Relaxed structures: ReMnPt4Ga2

In ReMnPt4Ga2, every Mn atom was replaced by Fe, Ni or Cu. Each began in the structure of ReMnPt4Ga2, and the atoms and the lattice relaxed within its symmetry.

ReMnPt4Ga2 (R-3m), spin-polarized, unstable to distortion according to a learned potential, relaxed in r2SCAN (VASP) (doubtful):
{"group": "R-3m", "cell": {"a": 4.338, "c": 22.337}, "sites": [["Ga", "6c", 0, 0, 0.2457], ["Mn", "3a", 0, 0, 0], ["Pt", "6c", 0, 0, 0.1147], ["Pt", "6c", 0, 0, 0.376], ["Re", "3b", 0, 0, 0.5]]}

ReCuPt4Ga2 (R-3m), spin-polarized, unstable to distortion according to a learned potential, relaxed in r2SCAN (VASP) (doubtful):
{"group": "R-3m", "cell": {"a": 4.323, "c": 21.904}, "sites": [["Cu", "3a", 0, 0, 0], ["Ga", "6c", 0, 0, 0.2472], ["Pt", "6c", 0, 0, 0.114], ["Pt", "6c", 0, 0, 0.3747], ["Re", "3b", 0, 0, 0.5]]}
